Computed properties of Rb2Bi3 (Fmmm)

This crystal was modelled from Rb2As3 (Fmmm) by replacing As by Bi.

Method
The geometry is from PBE (our DFT code, 420 eV cutoff) under symmetry constraints. Values from the machine-learned potential PET-OMat-S and r2SCAN (our DFT code) follow a separate relaxation.

Computing times, on virtual CPUs of a shared Intel Xeon (Granite Rapids) server
Method | k-points | One run
PBE (our DFT code) | 6×6×6 | 5.6 min on 1 CPU
r2SCAN (our DFT code) | 6×6×6 | 2 min on 2 CPUs
HSE06 (our DFT code) | 3×3×3 | 9.8 min on 2 CPUs
PET-OMat-S | n/a | under 1 s on 1 CPU
One run is the wall time to compute the 10-atom cell from scratch, at fixed geometry with those k-points, plus any analysis of its bands, orbitals and charges, which differs between methods.

The density of states is a broadened average over interpolated bands, and can be 20% or more from the value at the Fermi level itself.

Properties
Property | PBE | PET-OMat-S | r2SCAN
Formation energy (eV/atom) | −0.287 | −0.272 | −0.394
Volume per atom (Å³) | 44.64 | 43.81 | 44.41
Bulk modulus (GPa) | n/a | 18 | n/a
Density of states at E_F (states/eV per atom) | 0.31 | n/a | 0.14
Highest phonon at Γ (cm⁻¹) | 120 | 113 | n/a

It has no band gap in PBE, and the states at the Fermi level are mainly Bi p.

Stability
At 0 K, PBE finds almost no stiffness against one strain, though local-orbital PBE in the program SIESTA finds no imaginary vibration at the zone centre.

Structure
The crystal is orthorhombic (Fmmm). Its primitive cell in extended XYZ format, in Å:
10
Lattice="0 5.9393 8.2587 4.5503 0 8.2587 4.5503 5.9393 0" pbc="T T T"
Bi 6.427 5.939 6.753
Bi 6.427 5.939 9.764
Bi 2.674 5.939 9.764
Bi 2.674 5.939 6.753
Bi 4.55 5.939 13.553
Bi 4.55 5.939 2.965
Rb 6.825 8.909 12.388
Rb 2.275 2.97 4.129
Rb 4.55 9.258 8.259
Rb 4.55 2.621 8.259